Relaxed structures: AlN

Films of AlN with (110) faces were cut to different thicknesses. Each has the bulk's composition, and bare surfaces. The in-plane lattice was held at the bulk's, and all atoms relaxed.

The (110) surface of AlN (F-43m), 4.6 Å film, relaxed in LDA:
6
Lattice="4.3423 0 0 0 3.0705 0 0 0 16.0766" pbc="T T F"
N 3.182 0 6.511
Al 2.303 1.535 6.661
Al 4.292 0 8.038
N 1.02 1.535 8.038
Al 2.303 1.535 9.415
N 3.182 0 9.566

The (110) surface of AlN (F-43m), 9.2 Å film, relaxed in LDA:
12
Lattice="4.3423 0 0 0 3.0705 0 0 0 20.6914" pbc="T T F"
N 3.195 0 6.527
Al 2.328 1.535 6.7
Al 4.322 0 7.996
N 1.049 1.535 8.037
N 3.238 0 9.573
Al 2.15 1.535 9.594
Al 4.322 0 11.098
N 1.067 1.535 11.119
N 3.22 0 12.655
Al 2.151 1.535 12.696
Al 0.157 0 13.991
N 1.024 1.535 14.165

The (110) surface of AlN (F-43m), 13.8 Å film, relaxed in LDA:
18
Lattice="4.3423 0 0 0 3.0705 0 0 0 25.3063" pbc="T T F"
N 3.203 0 6.531
Al 2.335 1.535 6.704
Al 4.329 0 8.002
N 1.056 1.535 8.041
N 3.247 0 9.579
Al 2.159 1.535 9.594
Al 4.326 0 11.114
N 1.07 1.535 11.119
N 3.243 0 12.653
Al 2.158 1.535 12.653
Al 4.326 0 14.192
N 1.07 1.535 14.187
N 3.247 0 15.727
Al 2.159 1.535 15.712
Al 4.329 0 17.305
N 1.056 1.535 17.266
Al 2.335 1.535 18.603
N 3.203 0 18.775

The (110) surface of AlN (F-43m), 18.5 Å film, relaxed in LDA:
24
Lattice="4.3423 0 0 0 3.0705 0 0 0 29.9211" pbc="T T F"
N 3.206 0 6.536
Al 2.339 1.535 6.708
Al 4.332 0 8.006
N 1.06 1.535 8.045
N 3.251 0 9.583
Al 2.163 1.535 9.599
Al 4.33 0 11.118
N 1.073 1.535 11.124
N 3.246 0 12.657
Al 2.161 1.535 12.659
Al 4.332 0 14.192
N 1.075 1.535 14.193
N 3.246 0 15.728
Al 2.16 1.535 15.729
Al 4.332 0 17.262
N 1.075 1.535 17.264
N 3.245 0 18.797
Al 2.159 1.535 18.803
Al 4.334 0 20.322
N 1.079 1.535 20.338
N 3.231 0 21.876
Al 2.161 1.535 21.915
Al 0.168 0 23.213
N 1.035 1.535 23.385
